Relaxed structures: Ta2NbCN2

In Ta2NbCN2, every Ta atom was replaced by V or W. Each began in the structure of Ta2NbCN2, and the atoms and the lattice relaxed within its symmetry.

V2NbCN2 (Pm), relaxed in r2SCAN (VASP):
{"group": "Pm", "cell": {"a": 4.998, "b": 2.805, "c": 5.069, "beta": 119.5}, "sites": [["C", "1a", 0.6164, 0, 0.986], ["N", "1a", 0.0098, 0, 0.6286], ["N", "1a", 0.3677, 0, 0.3825], ["Nb", "1b", 0.6656, 0.5, 0.335], ["V", "1a", 0.0075, 0, 0.9994], ["V", "1b", 0.333, 0.5, 0.6685]]}

V2NbCN2 (Pm), relaxed in PBE (VASP):
{"group": "Pm", "cell": {"a": 5.014, "b": 2.813, "c": 5.083, "beta": 119.52}, "sites": [["C", "1a", 0.6156, 0, 0.9862], ["N", "1a", 0.0098, 0, 0.6282], ["N", "1a", 0.3687, 0, 0.3831], ["Nb", "1b", 0.666, 0.5, 0.335], ["V", "1a", 0.0072, 0, 0.9997], ["V", "1b", 0.3327, 0.5, 0.6678]]}

W2NbCN2 (Pm), relaxed in r2SCAN (VASP):
{"group": "Pm", "cell": {"a": 5.11, "b": 2.875, "c": 5.236, "beta": 119.1}, "sites": [["C", "1a", 0.381, 0, 0.9922], ["N", "1a", 0.0107, 0, 0.3876], ["N", "1a", 0.6149, 0, 0.6184], ["Nb", "1b", 0.665, 0.5, 0.3297], ["W", "1a", 0.9928, 0, 0.9991], ["W", "1b", 0.3355, 0.5, 0.6729]]}

W2NbCN2 (Pm), relaxed in PBE (VASP):
{"group": "Pm", "cell": {"a": 5.114, "b": 2.887, "c": 5.253, "beta": 119.04}, "sites": [["C", "1a", 0.3822, 0, 0.9925], ["N", "1a", 0.0107, 0, 0.3884], ["N", "1a", 0.6144, 0, 0.6175], ["Nb", "1b", 0.6647, 0.5, 0.3292], ["W", "1a", 0.9922, 0, 0.9991], ["W", "1b", 0.3358, 0.5, 0.6734]]}

W2NbCN2 (Pm), held on the lattice of Ta2NbCN2, relaxed in r2SCAN (VASP):
{"group": "Pm", "cell": {"a": 5.211, "b": 2.927, "c": 5.286, "beta": 119.44}, "sites": [["C", "1a", 0.6131, 0, 0.9911], ["N", "1a", 0.0048, 0, 0.6212], ["N", "1a", 0.3751, 0, 0.3856], ["Nb", "1b", 0.6649, 0.5, 0.3303], ["W", "1a", 0.0052, 0, 0.9995], ["W", "1b", 0.3369, 0.5, 0.6723]]}

W2NbCN2 (Pm), held on the lattice of Ta2NbCN2, relaxed in PBE (VASP):
{"group": "Pm", "cell": {"a": 5.225, "b": 2.935, "c": 5.302, "beta": 119.44}, "sites": [["C", "1a", 0.6123, 0, 0.9913], ["N", "1a", 0.0046, 0, 0.6204], ["N", "1a", 0.3759, 0, 0.3863], ["Nb", "1b", 0.6647, 0.5, 0.3299], ["W", "1a", 0.0055, 0, 0.9996], ["W", "1b", 0.337, 0.5, 0.6725]]}
